Computed properties of AgIn3As2S2 (P-4m2)

The starting structure is a calculated one, made by putting other elements into a structure from the Materials Project or the Crystallography Open Database and relaxing it with the learned potential PET-OMat.

How was it computed?
Structure relaxed by PBEsol in the program GPAW. Also run on that structure: the hybrid HSE06 (VASP). Relaxed separately: the machine-learned potential PET-MAD-S 1.6.

Computing times, on virtual CPUs of a shared Intel Xeon server
Method | k-points | One run
PBEsol (GPAW) | 6×6×2 | 75 s on 2 CPUs
r2SCAN (VASP) | 6×6×2 | not given
TPSSh (VASP) | 3×3×1 | not given
HSE06 (VASP) | 3×3×1 | not given
PET-MAD-S 1.6 | n/a | under 1 s on 1 CPU
One run is the wall time to compute the 8-atom cell from scratch, at fixed geometry with those k-points, plus any analysis of its bands, orbitals and charges, which differs between methods.

The formation energy's elemental references include the S8 molecule.

Where are the atoms?
data_AgIn3As2S2
_symmetry_space_group_name_H-M 'P-4m2'
_symmetry_Int_Tables_number 115
_cell_length_a 4.204
_cell_length_b 4.204
_cell_length_c 11.735
_cell_angle_alpha 90
_cell_angle_beta 90
_cell_angle_gamma 90
loop_
_atom_site_label
_atom_site_fract_x
_atom_site_fract_y
_atom_site_fract_z
S1 0.5 0 0.1175
As1 0 0.5 0.3679
Ag1 0 0 0
In1 0 0 0.5
In2 0.5 0.5 0.2366

Ag has 4 S at 2.51 Å.

What is known of its stability?
At 0 K, PBEsol finds no imaginary vibration at the zone centre.

What does the calculation predict?
Band gap (eV): PBEsol gives 0.00, HSE06 gives 0.74
Formation energy (eV/atom): PBEsol gives −0.301, PET-MAD-S 1.6 gives −0.466
Volume per atom (Å³): PBEsol gives 25.92, PET-MAD-S 1.6 gives 26.48
Bulk modulus (GPa): PBEsol gives 60, PET-MAD-S 1.6 gives 54
Shear modulus (GPa): PBEsol gives 20, PET-MAD-S 1.6 gives 16
Debye temperature from elasticity (K): PBEsol gives 219, PET-MAD-S 1.6 gives 198

It has no band gap in PBEsol.